Computed properties of Sb3AsN12 (R3m)

Sb3AsN12 was built from AsP3 (R3m) by replacing 75% of the As by Sb in an ordered pattern, then replacing P by N.

Method
VASP relaxed the cell in r2SCAN+rVV10, with PBE PAW potentials (N, As, Sb), a 520 eV cutoff, Gaussian smearing of 0.1 eV. That geometry also served for the hybrid HSE06 (VASP).

Computing times, on virtual CPUs of a shared Intel Xeon server
Method | k-points | One run
r2SCAN+rVV10 (VASP) | 5×5×5 | 3 min on 6 CPUs
rMS-RPBEl (VASP) | 5×5×5 | 4.6 min on 2 CPUs
HSE06 (VASP) | 3×3×3 | 8.6 min on 16 CPUs
One run is the wall time to compute the 16-atom cell from scratch, at fixed geometry with those k-points, plus any analysis of its bands, orbitals and charges, which differs between methods.

An atom moved by 2.2 Å as the cell relaxed, so its bonds may not be those that it was built with. A machine-learned potential finds that this structure, once disturbed, distorts and gains at least 22 meV per atom. Spin-orbit coupling is left out of the properties listed below, though the crystal holds Sb.

Structure
The crystal is trigonal (R3m). Its primitive cell in extended XYZ format, in Å:
16
Lattice="3.1129 -5.3917 0 -3.1129 -5.3917 0 3.1129 -1.7972 -7.5476" pbc="T T T"
N 1.556 -3.168 -3.712
N 0.409 -5.156 -3.712
N 2.704 -5.156 -3.712
N 1.556 -8.088 -5.929
N 0.156 -8.896 -0.634
N 1.556 -6.47 -0.634
N -1.556 -6.29 -1.059
N -0.156 -3.504 -0.634
N 4.669 -6.29 -6.284
N 0.409 -3.831 -3.71
N 2.704 -3.831 -3.71
N 1.556 -5.818 -3.71
Sb 0.03 -7.206 -7.342
Sb 1.556 -9.85 -7.342
Sb 3.083 -7.206 -7.342
As 1.556 -4.493 -7.265

Properties
Property | r2SCAN+rVV10 | HSE06
Band gap (eV) | 0.38 | 1.18
Formation energy (eV/atom) | 1.053 | n/a
Volume per atom (Å³) | 15.83 | n/a
Harmonic-mean hole mass (m_e) | 2.66 | n/a

In r2SCAN+rVV10 the gap is indirect; the valence edge is mainly N p; the conduction edge is mainly N p and Sb s. Local-orbital LDA in the program SIESTA disagrees on the band gap, giving 0.05 eV. Rev-vdW-DF2 in the program Quantum ESPRESSO disagrees on the band gap, giving 0.05 eV.

Stability
In r2SCAN+rVV10 it is unstable against its elements.